Magnetic moments of Cs2CrVF10 (Pmc21)

The starting structure is that of RbCrF5 (Pmc21), with the Cr on one of its sites replaced by V, and Rb replaced by Cs.

VASP relaxed the atoms and the lattice in PBE+U, with PBE PAW potentials (F, V_pv, Cr_pv, Cs_sv), a 520 eV cutoff, Gaussian smearing of 0.05 eV, U = 3.25 eV on V d, U = 3.7 eV on Cr d and 4×3×2 k-points along the computed cell's own vectors. r2SCAN was run once at that geometry, with no U, from the same starting spins. Its potential for Cr has the 3p shell in the core. The spins are collinear and spin–orbit coupling is left out, so no moment has an orbital part. An atom's moment is the part within a sphere round it, so the atoms' moments needn't add up to the cell's. In a test, such moments on V to Ni lay typically 0.2 to 0.4 μB from measured ordered moments. In a test, a search of spin orders like the one below ended with antiparallel spins for three in four known antiferromagnets, and with parallel ones for seven in eight ferromagnets.

Computing times, on virtual CPUs of a shared Intel Xeon server
Method | k-points | Work | Runs | Total CPU time
PBE+U (VASP) | 4×3×2 | 1 cell of 28 atoms, relaxed | 9 | 19 h
r2SCAN (VASP) | 4×3×2 | 1 cell of 28 atoms, fixed geometry | 1 | 19 h
A total includes any relaxation, mostly from another method's geometry, and further runs for band edges, spin states, other properties or references, whose cells and meshes can differ.

The PBE+U formation energy is against the pure elements, each relaxed by the same method but with no U on V or Cr. It includes the fitted corrections of Wang et al. (2021) that the Materials Project uses: −0.462 eV for each F, −1.700 eV for each V and −1.999 eV for each Cr. In a test on known compounds, such values lay typically 0.05 eV per atom from measured enthalpies, and over 0.18 in one case of ten. It doesn't show whether the crystal is stable against other compounds.

The crystal is orthorhombic (Pmc21). Its 28-atom cell in JSON:
{"lattice_angstrom": [[5.7592, 0.0, 0.0], [0.0, 8.2023, 0.0], [0.0, 0.0, 11.1154]], "species": ["F", "F", "F", "F", "F", "F", "F", "F", "F", "F", "F", "F", "F", "F", "F", "F", "F", "F", "F", "F", "V", "V", "Cr", "Cr", "Cs", "Cs", "Cs", "Cs"], "fractional": [[0.2762, 0.5423, 0.9079], [0.7474, 0.7092, 0.257], [0.2279, 0.0371, 0.228], [0.7474, 0.2908, 0.757], [0.5, 0.2629, 0.9535], [0.7721, 0.9629, 0.728], [0.5, 0.5381, 0.7001], [0.2279, 0.9629, 0.728], [0.0, 0.8267, 0.0862], [0.7721, 0.0371, 0.228], [0.5, 0.4619, 0.2001], [0.7238, 0.4577, 0.4079], [0.2526, 0.7092, 0.257], [0.0, 0.887, 0.4081], [0.0, 0.1733, 0.5862], [0.2526, 0.2908, 0.757], [0.0, 0.113, 0.9081], [0.2762, 0.4577, 0.4079], [0.5, 0.7371, 0.4535], [0.7238, 0.5423, 0.9079], [0.0, 0.8805, 0.2451], [0.0, 0.1195, 0.7451], [0.5, 0.5816, 0.3377], [0.5, 0.4184, 0.8377], [0.5, 0.8872, 0.9751], [0.5, 0.1128, 0.4751], [0.0, 0.3706, 0.1201], [0.0, 0.6294, 0.6201]]}

Spin moments in μB, in the same order of atoms:
PBE+U: 0.00 0.00 0.01 0.00 −0.02 −0.01 −0.02 −0.01 −0.02 0.01 0.02 0.00 0.00 −0.03 0.02 0.00 0.03 0.00 0.02 0.00 0.98 −0.98 −2.02 2.02 0.00 0.00 0.00 0.00
r2SCAN: 0.01 0.00 0.01 0.00 −0.02 −0.01 −0.02 −0.01 −0.03 0.01 0.02 −0.01 0.00 −0.03 0.03 0.00 0.03 −0.01 0.02 0.01 0.89 −0.89 −2.04 2.04 0.00 0.00 0.00 0.00

Property | Method and value
Net spin moment of the 28-atom cell | PBE+U gives 0.00 μB, r2SCAN gives 0.00 μB
Formation energy | PBE+U gives −3.045 eV/atom
Volume | PBE+U gives 18.75 Å³ per atom

In PBE+U the state given has antiparallel spins that cancel, and a gap at the computed k-points. Its spins started with sizes of 3 μB on V and 4 μB on Cr. The crystal was first relaxed from a start with parallel spins, and two other patterns of signs were then tried at that geometry. The lower lay 4 meV per atom of Cr or V below the first state, so it was relaxed in its turn and is the one given. The first had parallel spins, with a net moment of 6.00 μB for this cell. So small a difference leaves the true order open. The relaxation kept the symmetry of the atoms and their starting spins. Any distortions of under 0.02 Å were then averaged out.